Tetragonal LaMnAg2 from first principles

This crystal was built from LaMnAu2 (P4/mmm; itself made from MnZn by substitution) by replacing Au by Ag.

How was it computed?
PBEsol: plane-wave DFT (VASP), gave the structure
PET-OMat-S: machine-learned potential, relaxed for itself
r2SCAN: meta-GGA DFT (VASP), at the PBEsol geometry

Computing times, on virtual CPUs of a shared server
Method | k-points | One run
PBEsol (VASP) | 10×10×5 | 4.2 min on 1 CPU
r2SCAN (VASP) | 10×10×5 | 8 min on 2 CPUs
PET-OMat-S | n/a | under 1 s on 1 CPU
One run is the wall time to compute the 4-atom cell from scratch, at fixed geometry with those k-points, plus any analysis of its bands, orbitals and charges, which differs between methods.

A machine-learned potential finds that this structure, once disturbed, distorts and gains at least 9 meV per atom. The density of states is a broadened average over interpolated bands, and can be 20% or more from the value at the Fermi level itself. The formation energy's elemental references include antiferromagnetic fcc Mn. Bulk LaMnAg2 was computed with parallel spins. At its relaxed geometry under PBEsol, the lower of two antiparallel starts ends within 15 meV per magnetic atom, so the true order is left open.

What does the calculation predict?
Property | PBEsol | PET-OMat-S | r2SCAN
Formation energy (eV/atom) | 0.108 | 0.046 | n/a
Spin moment per atom (μB) | 1.05 | n/a | 1.09
Volume per atom (Å³) | 20.27 | 21.81 | n/a
Bulk modulus (GPa) | n/a | 59 | n/a
Density of states at E_F (states/eV per atom) | 0.73 | n/a | 0.59

It has no band gap in PBEsol.

What is known of its stability?
At 0 K, PET-OMat-S finds it unstable, with imaginary vibration in a supercell of 64 atoms (down to 41i cm⁻¹). In PBEsol it is unstable against its elements.

Where are the atoms?
data_LaMnAg2
_symmetry_space_group_name_H-M 'P4/mmm'
_symmetry_Int_Tables_number 123
_cell_length_a 3.3
_cell_length_b 3.3
_cell_length_c 7.444
_cell_angle_alpha 90
_cell_angle_beta 90
_cell_angle_gamma 90
loop_
_atom_site_label
_atom_site_fract_x
_atom_site_fract_y
_atom_site_fract_z
Mn1 0 0 0
La1 0 0 0.5
Ag1 0.5 0.5 0.1941